Relaxed structures: BeSe

Hydrostatic pressure was applied to BeSe. The atoms and the lattice relaxed at each pressure.

BeSe (F-43m), relaxed in SOGGA11 (VASP):
{"group": "F-43m", "cell": {"a": 5.153}, "sites": [["Be", "4a", 0, 0, 0], ["Se", "4d", 0.25, 0.25, 0.75]]}

BeSe (F-43m), relaxed in PBEsol+D3(BJ) (our DFT code):
{"group": "F-43m", "cell": {"a": 5.075}, "sites": [["Be", "4a", 0, 0, 0], ["Se", "4d", 0.25, 0.25, 0.75]]}

BeSe (F-43m), at 5 GPa, relaxed in r2SCAN (our DFT code):
{"group": "F-43m", "cell": {"a": 5.066}, "sites": [["Be", "4a", 0, 0, 0], ["Se", "4c", 0.25, 0.25, 0.25]]}

BeSe (F-43m), at 5 GPa, relaxed in SOGGA11 (VASP):
{"group": "F-43m", "cell": {"a": 5.055}, "sites": [["Be", "4a", 0, 0, 0], ["Se", "4d", 0.25, 0.25, 0.75]]}

BeSe (F-43m), at 5 GPa, relaxed in PBEsol+D3(BJ) (our DFT code):
{"group": "F-43m", "cell": {"a": 4.985}, "sites": [["Be", "4a", 0, 0, 0], ["Se", "4c", 0.25, 0.25, 0.25]]}

BeSe (F-43m), at 5 GPa, relaxed in r2SCAN+D4 (our DFT code):
{"group": "F-43m", "cell": {"a": 5.05}, "sites": [["Be", "4a", 0, 0, 0], ["Se", "4d", 0.25, 0.25, 0.75]]}

BeSe (F-43m), at 10 GPa, relaxed in r2SCAN (our DFT code):
{"group": "F-43m", "cell": {"a": 4.988}, "sites": [["Be", "4a", 0, 0, 0], ["Se", "4c", 0.25, 0.25, 0.25]]}

BeSe (F-43m), at 10 GPa, relaxed in SOGGA11 (VASP):
{"group": "F-43m", "cell": {"a": 4.976}, "sites": [["Be", "4a", 0, 0, 0], ["Se", "4d", 0.25, 0.25, 0.75]]}

BeSe (F-43m), at 10 GPa, relaxed in PBEsol+D3(BJ) (our DFT code):
{"group": "F-43m", "cell": {"a": 4.911}, "sites": [["Be", "4a", 0, 0, 0], ["Se", "4d", 0.25, 0.25, 0.75]]}

BeSe (F-43m), at 10 GPa, relaxed in r2SCAN+D4 (our DFT code):
{"group": "F-43m", "cell": {"a": 4.974}, "sites": [["Be", "4a", 0, 0, 0], ["Se", "4d", 0.25, 0.25, 0.75]]}

BeSe (F-43m), at 20 GPa, relaxed in r2SCAN (our DFT code):
{"group": "F-43m", "cell": {"a": 4.864}, "sites": [["Be", "4a", 0, 0, 0], ["Se", "4c", 0.25, 0.25, 0.25]]}

BeSe (F-43m), at 20 GPa, relaxed in SOGGA11 (VASP):
{"group": "F-43m", "cell": {"a": 4.85}, "sites": [["Be", "4a", 0, 0, 0], ["Se", "4d", 0.25, 0.25, 0.75]]}

BeSe (F-43m), at 20 GPa, relaxed in PBEsol+D3(BJ) (our DFT code):
{"group": "F-43m", "cell": {"a": 4.794}, "sites": [["Be", "4a", 0, 0, 0], ["Se", "4c", 0.25, 0.25, 0.25]]}

BeSe (F-43m), at 20 GPa, relaxed in r2SCAN+D4 (our DFT code):
{"group": "F-43m", "cell": {"a": 4.852}, "sites": [["Be", "4a", 0, 0, 0], ["Se", "4d", 0.25, 0.25, 0.75]]}
